Relaxed structures: SbO2

Films of SbO2 with (001) faces were cut to different thicknesses. Each has the bulk's composition, and bare surfaces. The in-plane lattice was held at the bulk's, and all atoms relaxed.

SbO2 (C2/c), relaxed in GAM (VASP):
{"group": "C2/c", "cell": {"a": 12.231, "b": 4.89, "c": 5.543, "beta": 102.44}, "sites": [["O", "8f", 0.0947, 0.4147, 0.4617], ["O", "8f", 0.1914, 0.0181, 0.207], ["Sb", "4d", 0.25, 0.25, 0.5], ["Sb", "4e", 0, 0.2948, 0.75]]}

The (001) surface of SbO2 (C2/c), 3.9 Å film, relaxed in GAM (VASP):
9
Lattice="4.8899 0 0 -2.4449 6.1139 0 0 0 15.9397" pbc="T T F"
Sb 3.936 1.991 6.749
O -0.733 4.049 6.837
O 1.474 6.038 6.782
O 2.05 2.065 7.284
Sb 0.387 5.055 7.97
O -0.394 1.93 8.655
O -0.733 6.06 9.103
Sb 1.491 2.004 9.191
O 1.474 4.071 9.158

The (001) surface of SbO2 (C2/c), 6.5 Å film, relaxed in GAM (VASP):
15
Lattice="4.8899 0 0 -2.4449 6.1139 0 0 0 18.5465" pbc="T T F"
O 2.856 1 5.955
O -0.658 4.311 6.291
Sb 3.561 2.589 6.852
Sb 0.788 5.508 7.136
O 0.028 1.5 7.683
O 2.334 2.968 8.27
O 2.216 0.065 8.652
Sb 1.222 1.644 9.273
O 0.229 3.224 9.895
O 0.111 0.321 10.277
O 2.417 1.789 10.863
Sb -0.788 3.895 11.41
Sb 3.774 0.699 11.695
O 0.658 5.092 12.256
O -0.412 2.289 12.591

The (001) surface of SbO2 (C2/c), 9.1 Å film, relaxed in GAM (VASP):
21
Lattice="4.8899 0 0 -2.4449 6.1139 0 0 0 21.1534" pbc="T T F"
O 2.928 0.521 6.052
O -0.481 3.964 6.309
Sb 3.717 2.189 6.706
Sb 0.826 5.122 7.382
O 0.116 1.186 7.704
O 2.449 2.678 8.034
O -0.347 5.91 8.853
Sb 1.28 1.621 9.263
O 0.416 3.377 9.438
O 0.127 0.595 10.462
Sb -0.885 4.348 10.577
O 2.571 1.988 10.691
O 0.416 5.32 11.715
Sb 3.725 0.961 11.89
O -0.347 2.786 12.301
O 2.449 6.018 13.12
O 2.561 1.396 13.45
Sb 0.826 3.574 13.772
Sb 1.272 0.394 14.448
O -0.481 4.732 14.844
O 0.484 2.061 15.101
